Relaxed structures: Ti5Te4

In Ti5Te4, every Ti atom was replaced by Cr, Mn or Fe. Each began in the structure of Ti5Te4, and the atoms and the lattice relaxed within its symmetry.

Ti5Te4 (I4/m), relaxed in PBEsol (VASP):
{"group": "I4/m", "cell": {"a": 10.084, "c": 3.658}, "sites": [["Te", "8h", 0.0564, 0.2812, 0], ["Ti", "2a", 0, 0, 0], ["Ti", "8h", 0.1251, 0.8126, 0.5]]}

Cr5Te4 (I4/m), held on the lattice of Ti5Te4, spin-polarized, relaxed in PBEsol (VASP) (doubtful):
{"group": "I4/m", "cell": {"a": 10.084, "c": 3.658}, "sites": [["Cr", "2a", 0, 0, 0], ["Cr", "8h", 0.0883, 0.8282, 0.5], ["Te", "8h", 0.0832, 0.2686, 0]]}
